Relaxed structures: Au2InAl3

In Au2InAl3, every Al atom was replaced by Si, Zn or Sn. Each began in the structure of Au2InAl3, and the atoms and the lattice relaxed within its symmetry.

Au2InAl3 (P-4m2), relaxed in SOGGA (VASP):
{"group": "P-4m2", "cell": {"a": 4.3, "c": 6.196}, "sites": [["Al", "1b", 0.5, 0.5, 0], ["Al", "1c", 0.5, 0.5, 0.5], ["Al", "1d", 0, 0, 0.5], ["Au", "2g", 0, 0.5, 0.2691], ["In", "1a", 0, 0, 0]]}

Au2InAl3 (P-4m2), relaxed in optB88-vdW (VASP):
{"group": "P-4m2", "cell": {"a": 4.353, "c": 6.33}, "sites": [["Al", "1b", 0.5, 0.5, 0], ["Al", "1c", 0.5, 0.5, 0.5], ["Al", "1d", 0, 0, 0.5], ["Au", "2g", 0, 0.5, 0.2731], ["In", "1a", 0, 0, 0]]}

Au2InAl3 (P-4m2), relaxed in MS2 (GPAW):
{"group": "P-4m2", "cell": {"a": 4.325, "c": 6.198}, "sites": [["Al", "1b", 0.5, 0.5, 0], ["Al", "1c", 0.5, 0.5, 0.5], ["Al", "1d", 0, 0, 0.5], ["Au", "2g", 0, 0.5, 0.2683], ["In", "1a", 0, 0, 0]]}

Au2InAl3 (P-4m2), relaxed in LDA (SIESTA):
{"group": "P-4m2", "cell": {"a": 4.297, "c": 6.196}, "sites": [["Al", "1b", 0.5, 0.5, 0], ["Al", "1c", 0.5, 0.5, 0.5], ["Al", "1d", 0, 0, 0.5], ["Au", "2g", 0, 0.5, 0.27], ["In", "1a", 0, 0, 0]]}

Au2InSi3 (P-4m2), unstable to distortion according to a learned potential, relaxed in PBEsol (our DFT code):
{"group": "P-4m2", "cell": {"a": 4.34, "c": 6.14}, "sites": [["Au", "2g", 0, 0.5, 0.2782], ["In", "1a", 0, 0, 0], ["Si", "1b", 0.5, 0.5, 0], ["Si", "1c", 0.5, 0.5, 0.5], ["Si", "1d", 0, 0, 0.5]]}

Au2InSi3 (P-4m2), unstable to distortion according to a learned potential, relaxed in SOGGA (VASP):
{"group": "P-4m2", "cell": {"a": 4.322, "c": 6.096}, "sites": [["Au", "2g", 0, 0.5, 0.2777], ["In", "1a", 0, 0, 0], ["Si", "1b", 0.5, 0.5, 0], ["Si", "1c", 0.5, 0.5, 0.5], ["Si", "1d", 0, 0, 0.5]]}

Au2InSi3 (P-4m2), unstable to distortion according to a learned potential, relaxed in optB88-vdW (VASP):
{"group": "P-4m2", "cell": {"a": 4.428, "c": 6.228}, "sites": [["Au", "2g", 0, 0.5, 0.2809], ["In", "1a", 0, 0, 0], ["Si", "1b", 0.5, 0.5, 0], ["Si", "1c", 0.5, 0.5, 0.5], ["Si", "1d", 0, 0, 0.5]]}

Au2InSi3 (P-4m2), unstable to distortion according to a learned potential, relaxed in MS2 (GPAW):
{"group": "P-4m2", "cell": {"a": 4.343, "c": 6.152}, "sites": [["Au", "2g", 0, 0.5, 0.2762], ["In", "1a", 0, 0, 0], ["Si", "1b", 0.5, 0.5, 0], ["Si", "1c", 0.5, 0.5, 0.5], ["Si", "1d", 0, 0, 0.5]]}

Au2InSi3 (P-4m2), unstable to distortion according to a learned potential, relaxed in HSE06 (our DFT code):
{"group": "P-4m2", "cell": {"a": 4.393, "c": 6.055}, "sites": [["Au", "2g", 0, 0.5, 0.2785], ["In", "1a", 0, 0, 0], ["Si", "1b", 0.5, 0.5, 0], ["Si", "1c", 0.5, 0.5, 0.5], ["Si", "1d", 0, 0, 0.5]]}

Au2InSi3 (P-4m2), unstable to distortion according to a learned potential, relaxed in LDA (SIESTA):
{"group": "P-4m2", "cell": {"a": 4.341, "c": 6.111}, "sites": [["Au", "2g", 0, 0.5, 0.2776], ["In", "1a", 0, 0, 0], ["Si", "1b", 0.5, 0.5, 0], ["Si", "1c", 0.5, 0.5, 0.5], ["Si", "1d", 0, 0, 0.5]]}

Au2InZn3 (P-4m2), relaxed in PBEsol (our DFT code):
{"group": "P-4m2", "cell": {"a": 4.399, "c": 5.944}, "sites": [["Au", "2g", 0, 0.5, 0.2671], ["In", "1a", 0, 0, 0], ["Zn", "1b", 0.5, 0.5, 0], ["Zn", "1c", 0.5, 0.5, 0.5], ["Zn", "1d", 0, 0, 0.5]]}

Au2InZn3 (P-4m2), relaxed in SOGGA (VASP):
{"group": "P-4m2", "cell": {"a": 4.381, "c": 5.918}, "sites": [["Au", "2g", 0, 0.5, 0.2667], ["In", "1a", 0, 0, 0], ["Zn", "1b", 0.5, 0.5, 0], ["Zn", "1c", 0.5, 0.5, 0.5], ["Zn", "1d", 0, 0, 0.5]]}

Au2InZn3 (P-4m2), relaxed in optB88-vdW (VASP):
{"group": "P-4m2", "cell": {"a": 4.482, "c": 6.063}, "sites": [["Au", "2g", 0, 0.5, 0.2676], ["In", "1a", 0, 0, 0], ["Zn", "1b", 0.5, 0.5, 0], ["Zn", "1c", 0.5, 0.5, 0.5], ["Zn", "1d", 0, 0, 0.5]]}

Au2InZn3 (P-4m2), relaxed in MS2 (GPAW):
{"group": "P-4m2", "cell": {"a": 4.39, "c": 5.944}, "sites": [["Au", "2g", 0, 0.5, 0.2663], ["In", "1a", 0, 0, 0], ["Zn", "1b", 0.5, 0.5, 0], ["Zn", "1c", 0.5, 0.5, 0.5], ["Zn", "1d", 0, 0, 0.5]]}

Au2InZn3 (P-4m2), relaxed in HSE06 (our DFT code):
{"group": "P-4m2", "cell": {"a": 4.377, "c": 6.267}, "sites": [["Au", "2g", 0, 0.5, 0.2637], ["In", "1a", 0, 0, 0], ["Zn", "1b", 0.5, 0.5, 0], ["Zn", "1c", 0.5, 0.5, 0.5], ["Zn", "1d", 0, 0, 0.5]]}

Au2InZn3 (P-4m2), relaxed in LDA (SIESTA):
{"group": "P-4m2", "cell": {"a": 4.349, "c": 5.943}, "sites": [["Au", "2g", 0, 0.5, 0.2671], ["In", "1a", 0, 0, 0], ["Zn", "1b", 0.5, 0.5, 0], ["Zn", "1c", 0.5, 0.5, 0.5], ["Zn", "1d", 0, 0, 0.5]]}

Au2InSn3 (P-4m2), relaxed in PBEsol (our DFT code):
{"group": "P-4m2", "cell": {"a": 4.697, "c": 6.633}, "sites": [["Au", "2g", 0, 0.5, 0.2487], ["In", "1a", 0, 0, 0], ["Sn", "1b", 0.5, 0.5, 0], ["Sn", "1c", 0.5, 0.5, 0.5], ["Sn", "1d", 0, 0, 0.5]]}

Au2InSn3 (P-4m2), relaxed in SOGGA (VASP):
{"group": "P-4m2", "cell": {"a": 4.672, "c": 6.594}, "sites": [["Au", "2g", 0, 0.5, 0.2488], ["In", "1a", 0, 0, 0], ["Sn", "1b", 0.5, 0.5, 0], ["Sn", "1c", 0.5, 0.5, 0.5], ["Sn", "1d", 0, 0, 0.5]]}

Au2InSn3 (P-4m2), relaxed in optB88-vdW (VASP):
{"group": "P-4m2", "cell": {"a": 4.803, "c": 6.711}, "sites": [["Au", "2g", 0, 0.5, 0.2492], ["In", "1a", 0, 0, 0], ["Sn", "1b", 0.5, 0.5, 0], ["Sn", "1c", 0.5, 0.5, 0.5], ["Sn", "1d", 0, 0, 0.5]]}

Au2InSn3 (P-4m2), relaxed in MS2 (GPAW):
{"group": "P-4m2", "cell": {"a": 4.681, "c": 6.61}, "sites": [["Au", "2g", 0, 0.5, 0.2487], ["In", "1a", 0, 0, 0], ["Sn", "1b", 0.5, 0.5, 0], ["Sn", "1c", 0.5, 0.5, 0.5], ["Sn", "1d", 0, 0, 0.5]]}

Au2InSn3 (P-4m2), relaxed in HSE06 (our DFT code):
{"group": "P-4m2", "cell": {"a": 4.729, "c": 6.673}, "sites": [["Au", "2g", 0, 0.5, 0.2485], ["In", "1a", 0, 0, 0], ["Sn", "1b", 0.5, 0.5, 0], ["Sn", "1c", 0.5, 0.5, 0.5], ["Sn", "1d", 0, 0, 0.5]]}

Au2InSn3 (P-4m2), relaxed in LDA (SIESTA):
{"group": "P-4m2", "cell": {"a": 4.671, "c": 6.59}, "sites": [["Au", "2g", 0, 0.5, 0.2481], ["In", "1a", 0, 0, 0], ["Sn", "1b", 0.5, 0.5, 0], ["Sn", "1c", 0.5, 0.5, 0.5], ["Sn", "1d", 0, 0, 0.5]]}

Au2InZn3 (P-4m2), held on the lattice of Au2InAl3, relaxed in r2SCAN (our DFT code):
{"group": "P-4m2", "cell": {"a": 4.323, "c": 6.233}, "sites": [["Au", "2g", 0, 0.5, 0.2658], ["In", "1a", 0, 0, 0], ["Zn", "1b", 0.5, 0.5, 0], ["Zn", "1c", 0.5, 0.5, 0.5], ["Zn", "1d", 0, 0, 0.5]]}

Au2InZn3 (P-4m2), held on the lattice of Au2InAl3, relaxed in PBEsol (our DFT code):
{"group": "P-4m2", "cell": {"a": 4.312, "c": 6.224}, "sites": [["Au", "2g", 0, 0.5, 0.2658], ["In", "1a", 0, 0, 0], ["Zn", "1b", 0.5, 0.5, 0], ["Zn", "1c", 0.5, 0.5, 0.5], ["Zn", "1d", 0, 0, 0.5]]}

Au2InZn3 (P-4m2), held on the lattice of Au2InAl3, relaxed in SOGGA (VASP):
{"group": "P-4m2", "cell": {"a": 4.3, "c": 6.196}, "sites": [["Au", "2g", 0, 0.5, 0.2653], ["In", "1a", 0, 0, 0], ["Zn", "1b", 0.5, 0.5, 0], ["Zn", "1c", 0.5, 0.5, 0.5], ["Zn", "1d", 0, 0, 0.5]]}

Au2InZn3 (P-4m2), held on the lattice of Au2InAl3, relaxed in optB88-vdW (VASP):
{"group": "P-4m2", "cell": {"a": 4.353, "c": 6.329}, "sites": [["Au", "2g", 0, 0.5, 0.2666], ["In", "1a", 0, 0, 0], ["Zn", "1b", 0.5, 0.5, 0], ["Zn", "1c", 0.5, 0.5, 0.5], ["Zn", "1d", 0, 0, 0.5]]}

Au2InZn3 (P-4m2), held on the lattice of Au2InAl3, relaxed in MS2 (GPAW):
{"group": "P-4m2", "cell": {"a": 4.325, "c": 6.198}, "sites": [["Au", "2g", 0, 0.5, 0.2651], ["In", "1a", 0, 0, 0], ["Zn", "1b", 0.5, 0.5, 0], ["Zn", "1c", 0.5, 0.5, 0.5], ["Zn", "1d", 0, 0, 0.5]]}

Au2InZn3 (P-4m2), held on the lattice of Au2InAl3, relaxed in HSE06 (our DFT code):
{"group": "P-4m2", "cell": {"a": 4.359, "c": 6.148}, "sites": [["Au", "2g", 0, 0.5, 0.2641], ["In", "1a", 0, 0, 0], ["Zn", "1b", 0.5, 0.5, 0], ["Zn", "1c", 0.5, 0.5, 0.5], ["Zn", "1d", 0, 0, 0.5]]}

Au2InZn3 (P-4m2), held on the lattice of Au2InAl3, relaxed in LDA (SIESTA):
{"group": "P-4m2", "cell": {"a": 4.297, "c": 6.196}, "sites": [["Au", "2g", 0, 0.5, 0.2659], ["In", "1a", 0, 0, 0], ["Zn", "1b", 0.5, 0.5, 0], ["Zn", "1c", 0.5, 0.5, 0.5], ["Zn", "1d", 0, 0, 0.5]]}
